Relaxed structures: ScInN2

A uniaxial stress strained ScInN2 along [001]. Positive strain is tensile. Indices refer to the conventional cell of the ordered crystal (C2/m). On the cubic axes of the simpler crystal in which Sc and In aren't told apart, [001] is of the type <211>. The atoms and the rest of the lattice relaxed, so that the only stress is the imposed one.

ScInN2 (C2/m), -1.2% uniaxial strain along [001], relaxed in PBE (VASP):
{"group": "C2/m", "cell": {"a": 10.852, "b": 3.282, "c": 5.572, "beta": 99.35}, "sites": [["In", "4i", 0.1259, 0, 0.3724], ["N", "2a", 0, 0, 0], ["N", "2d", 0, 0.5, 0.5], ["N", "4i", 0.2459, 0, 0.7622], ["Sc", "4i", 0.1243, 0.5, 0.8737]]}

ScInN2 (C2/m), +1.2% uniaxial strain along [001], relaxed in PBE (VASP):
{"group": "C2/m", "cell": {"a": 10.791, "b": 3.259, "c": 5.707, "beta": 99.07}, "sites": [["In", "4i", 0.126, 0, 0.3711], ["N", "2a", 0, 0, 0], ["N", "2d", 0, 0.5, 0.5], ["N", "4i", 0.2465, 0, 0.7629], ["Sc", "4i", 0.1242, 0.5, 0.8734]]}

ScInN2 (C2/m), +2.4% uniaxial strain along [001], relaxed in PBE (VASP):
{"group": "C2/m", "cell": {"a": 10.76, "b": 3.249, "c": 5.775, "beta": 98.84}, "sites": [["In", "4i", 0.126, 0, 0.3702], ["N", "2a", 0, 0, 0], ["N", "2d", 0, 0.5, 0.5], ["N", "4i", 0.2468, 0, 0.7634], ["Sc", "4i", 0.1242, 0.5, 0.8732]]}

ScInN2 (C2/m), +2.4% uniaxial strain along [001], other dimensions held, relaxed in PBE (VASP):
{"group": "C2/m", "cell": {"a": 10.829, "b": 3.27, "c": 5.775, "beta": 99.46}, "sites": [["In", "4i", 0.126, 0, 0.3709], ["N", "2a", 0, 0, 0], ["N", "2d", 0, 0.5, 0.5], ["N", "4i", 0.2465, 0, 0.7631], ["Sc", "4i", 0.1241, 0.5, 0.8733]]}
